Monoclinic Au2SiSe3 from first principles

This crystal was modelled from Cu2SiSe3 (Cc) by replacing Cu by Au.

The geometry is from PBEsol (VASP, 520 eV cutoff) under symmetry constraints. Single-point runs followed with the hybrid HSE06 (VASP). Values from the machine-learned potential PET-OMat-S+D3(BJ) follow a separate relaxation.

Computing times, on virtual CPUs of a shared Intel Xeon server
Method | k-points | One run
PBEsol (VASP) | 4×4×4 | 4 min on 1 CPU
r2SCAN (VASP) | 4×4×4 | 3.5 min on 8 CPUs
M05 (VASP) | 2×2×2 | 3.9 min on 8 CPUs
HSE06 (VASP) | 3×3×3 | 6.8 min on 16 CPUs
PET-OMat-S+D3(BJ) | n/a | under 1 s on 1 CPU
One run is the wall time to compute the 12-atom cell from scratch, at fixed geometry with those k-points, plus any analysis of its bands, orbitals and charges, which differs between methods. Semilocal runs correct the energies, forces and stresses of HSE06 (VASP) for a coarse k-mesh, and a single run's time leaves them out.

An atom moved by 1.3 Å as the cell relaxed, so its bonds may not be those that it was built with. The cell's proportions changed by 31% as it relaxed. The HSE06 k-mesh is coarse, which can put its gap about 0.05 eV off.

Band gap (eV): PBEsol gives 0.95, HSE06 gives 1.75
Formation energy (eV/atom): PBEsol gives −0.138, PET-OMat-S+D3(BJ) gives −0.120
Volume per atom (Å³): PBEsol gives 22.98, PET-OMat-S+D3(BJ) gives 23.04
Bulk modulus (GPa): PBEsol gives 30, PET-OMat-S+D3(BJ) gives 36

In PBEsol the gap is indirect; the valence edge is mainly Au d and Se p. M05 typically makes a semiconductor's gap 0.8 eV too wide. The hybrid M05 in the program VASP disagrees on the band gap, giving 2.72 eV. r2SCAN in the program VASP disagrees on the volume per atom, giving 25.03 Å³.

At 0 K, PBEsol finds a vibration that is very soft or unstable, though PBEsol in the program Quantum ESPRESSO finds no imaginary vibration at the zone centre.

The crystal is monoclinic (Cc). Its primitive cell in POSCAR format:
Au2SiSe3
1.0
3.3427 -6.3026 0.4391
3.3427 6.3026 0.4391
-1.2773 0 6.378
Si Au Se
2 4 6
Direct
0.5389 0.3878 0.9712
0.3878 0.5389 0.4712
0.9557 0.2478 0.1232
0.2478 0.9557 0.6232
0.6457 0.2011 0.3969
0.2011 0.6457 0.8969
0.1909 0.0659 0.9663
0.0659 0.1909 0.4663
0.5666 0.691 0.8003
0.691 0.5666 0.3003
0.3274 0.792 0.3216
0.792 0.3274 0.8216